Monoclinic Pd2Pt2Ni4Si3Ge from first principles

This crystal was modelled from PdNiGe (P4/nmm) by making a 2 + 2 superlattice of Pd and Pt (100) planes, then replacing 75% of the Ge by Si in an ordered pattern.

Method
r2SCAN: meta-GGA DFT (VASP), gave the structure
PBEsol: plane-wave DFT (VASP), relaxed for itself
MACE-MPA-0: machine-learned potential, relaxed for itself

Computing times, on virtual CPUs of a shared Intel Xeon server
Method | k-points | One run
r2SCAN (VASP) | 8×5×4 | 3.3 min on 8 CPUs
PBEsol (VASP) | 8×5×4 | 2.9 min on 2 CPUs
MACE-MPA-0 | n/a | under 1 s on 1 CPU
One run is the wall time to compute the 12-atom cell from scratch, at fixed geometry with those k-points, plus any analysis of its bands, orbitals and charges, which differs between methods.

The properties listed below are for a state with no moment on Ni. The density of states is a broadened average over interpolated bands, and can be 20% or more from the value at the Fermi level itself.

Structure
The crystal is monoclinic, Pm (No. 6), with a = 6.085 Å, b = 3.571 Å, c = 7.100 Å, β = 90.1°. Its sites are Ni 1a (0.005, 0, 0.999), 1a (0.004, 0, 0.501), 1b (0.009, 1/2, 0.753), 1b (0, 1/2, 0.246); Si 1a (0.246, 0, 0.750), 1a (0.241, 0, 0.251), 1b (0.761, 1/2, 0.996); Ge 1b (0.752, 1/2, 0.501); Pt 1a (0.634, 0, 0.765), 1b (0.352, 1/2, 0.495); Pd 1a (0.633, 0, 0.238), 1b (0.364, 1/2, 0.005).

Properties
Formation energy (eV/atom): r2SCAN gives −0.603, PBEsol gives −0.659, MACE-MPA-0 gives −0.578
Volume per atom (Å³): r2SCAN gives 12.85, PBEsol gives 12.70, MACE-MPA-0 gives 13.12
Bulk modulus (GPa): MACE-MPA-0 gives 172
Density of states within 0.4 eV of E_F (states/eV per atom): r2SCAN gives 0.20, PBEsol gives 0.21

It has no band gap in r2SCAN.

Stability
At 0 K, MACE-MPA-0 finds no imaginary vibration in a supercell of 48 atoms.